Relaxed structures: ScMn6Sn3Si3

Biaxial strain was applied to ScMn6Sn3Si3 in the (0001) plane. Positive strain is tensile. The atoms and the rest of the lattice relaxed, so that the only stress is the imposed one.

ScMn6Sn3Si3 (P-6m2), -1.2% biaxial strain in the (0001) plane, spin-polarized, relaxed in PBEsol (VASP):
{"group": "P-6m2", "cell": {"a": 5.031, "c": 8.603}, "sites": [["Mn", "6n", 0.5038, 0.0075, 0.2413], ["Sc", "1a", 0, 0, 0], ["Si", "1e", "2/3", "1/3", 0], ["Si", "2g", 0, 0, 0.3134], ["Sn", "1c", "1/3", "2/3", 0], ["Sn", "1d", "1/3", "2/3", 0.5], ["Sn", "1f", "2/3", "1/3", 0.5]]}

ScMn6Sn3Si3 (P-6m2), +1.2% biaxial strain in the (0001) plane, spin-polarized, relaxed in PBEsol (VASP):
{"group": "P-6m2", "cell": {"a": 5.153, "c": 8.462}, "sites": [["Mn", "6n", 0.5046, 0.0093, 0.2416], ["Sc", "1a", 0, 0, 0], ["Si", "1e", "2/3", "1/3", 0], ["Si", "2g", 0, 0, 0.3226], ["Sn", "1c", "1/3", "2/3", 0], ["Sn", "1d", "1/3", "2/3", 0.5], ["Sn", "1f", "2/3", "1/3", 0.5]]}

ScMn6Sn3Si3 (P-6m2), +2.4% biaxial strain in the (0001) plane, spin-polarized, relaxed in PBEsol (VASP):
{"group": "P-6m2", "cell": {"a": 5.214, "c": 8.391}, "sites": [["Mn", "6n", 0.5052, 0.0104, 0.2416], ["Sc", "1a", 0, 0, 0], ["Si", "1e", "2/3", "1/3", 0], ["Si", "2g", 0, 0, 0.3279], ["Sn", "1c", "1/3", "2/3", 0], ["Sn", "1d", "1/3", "2/3", 0.5], ["Sn", "1f", "2/3", "1/3", 0.5]]}

ScMn6Sn3Si3 (P-6m2), +2.4% biaxial strain in the (0001) plane, other dimensions held, spin-polarized, relaxed in PBEsol (VASP):
{"group": "P-6m2", "cell": {"a": 5.214, "c": 8.535}, "sites": [["Mn", "6n", 0.5049, 0.0098, 0.2414], ["Sc", "1a", 0, 0, 0], ["Si", "1e", "2/3", "1/3", 0], ["Si", "2g", 0, 0, 0.3202], ["Sn", "1c", "1/3", "2/3", 0], ["Sn", "1d", "1/3", "2/3", 0.5], ["Sn", "1f", "2/3", "1/3", 0.5]]}
